Relaxed structures: YSeF

In YSeF, every Y atom was replaced by Sc or Lu. Each began in the structure of YSeF, and the atoms and the lattice relaxed within its symmetry.

YSeF (Pnma), relaxed in PBEsol:
{"group": "Pnma", "cell": {"a": 11.392, "b": 4.052, "c": 5.56}, "sites": [["F", "4c", 0.0576, 0.75, 0.0152], ["Se", "4c", 0.1686, 0.25, 0.5082], ["Y", "4c", 0.1461, 0.25, 0.0083]]}

ScSeF (Cmcm), relaxed in r2SCAN:
{"group": "Cmcm", "cell": {"a": 5.29, "b": 10.798, "c": 3.835}, "sites": [["F", "4c", 0, 0.0609, 0.75], ["Sc", "4c", 0, 0.1455, 0.25], ["Se", "4c", 0, 0.3359, 0.75]]}

LuSeF (Cmcm), relaxed in PBEsol:
{"group": "Cmcm", "cell": {"a": 5.455, "b": 11.123, "c": 3.983}, "sites": [["F", "4c", 0, 0.0585, 0.75], ["Lu", "4c", 0, 0.1476, 0.25], ["Se", "4c", 0, 0.3344, 0.75]]}

ScSeF (Pnma), held on the lattice of YSeF, relaxed in PBEsol:
{"group": "Pnma", "cell": {"a": 11.396, "b": 4.052, "c": 5.559}, "sites": [["F", "4c", 0.0531, 0.75, 0.0024], ["Sc", "4c", 0.1388, 0.25, 0.0009], ["Se", "4c", 0.1862, 0.25, 0.5008]]}
